Relaxed structures: Fe2PtPdNi4

A uniaxial stress strained Fe2PtPdNi4 along [001]. Positive strain is tensile. Indices refer to the conventional cell of the ordered crystal (Amm2). On the tetragonal axes of the simpler crystal in which Ni and Pd aren't told apart, [001] is of the type <110>. The atoms and the rest of the lattice relaxed, so that the only stress is the imposed one.

Fe2PtPdNi4 (Amm2), -0.5% uniaxial strain along [001], spin-polarized, relaxed in PBEsol (VASP):
{"group": "Amm2", "cell": {"a": 3.618, "b": 7.234, "c": 7.258}, "sites": [["Fe", "4d", 0, 0.2431, 0.7546], ["Ni", "2a", 0, 0, 0.9907], ["Ni", "2b", 0.5, 0, 0.758], ["Ni", "4e", 0.5, 0.2462, 0.9965], ["Pd", "2b", 0.5, 0, 0.2398], ["Pt", "2a", 0, 0, 0.5094]]}

Fe2PtPdNi4 (Amm2), -1% uniaxial strain along [001], spin-polarized, relaxed in PBEsol (VASP):
{"group": "Amm2", "cell": {"a": 3.626, "b": 7.247, "c": 7.222}, "sites": [["Fe", "4d", 0, 0.2434, 0.7545], ["Ni", "2a", 0, 0, 0.9906], ["Ni", "2b", 0.5, 0, 0.7582], ["Ni", "4e", 0.5, 0.2466, 0.9966], ["Pd", "2b", 0.5, 0, 0.2396], ["Pt", "2a", 0, 0, 0.5094]]}

Fe2PtPdNi4 (Amm2), -1.5% uniaxial strain along [001], spin-polarized, relaxed in PBEsol (VASP):
{"group": "Amm2", "cell": {"a": 3.633, "b": 7.261, "c": 7.186}, "sites": [["Fe", "4d", 0, 0.2438, 0.7545], ["Ni", "2a", 0, 0, 0.9905], ["Ni", "2b", 0.5, 0, 0.7584], ["Ni", "4e", 0.5, 0.247, 0.9967], ["Pd", "2b", 0.5, 0, 0.2394], ["Pt", "2a", 0, 0, 0.5095]]}

Fe2PtPdNi4 (Amm2), -1.5% uniaxial strain along [001], other dimensions held, spin-polarized, relaxed in PBEsol (VASP):
{"group": "Amm2", "cell": {"a": 3.611, "b": 7.222, "c": 7.186}, "sites": [["Fe", "4d", 0, 0.2436, 0.7544], ["Ni", "2a", 0, 0, 0.9907], ["Ni", "2b", 0.5, 0, 0.7584], ["Ni", "4e", 0.5, 0.2465, 0.9966], ["Pd", "2b", 0.5, 0, 0.2395], ["Pt", "2a", 0, 0, 0.5094]]}
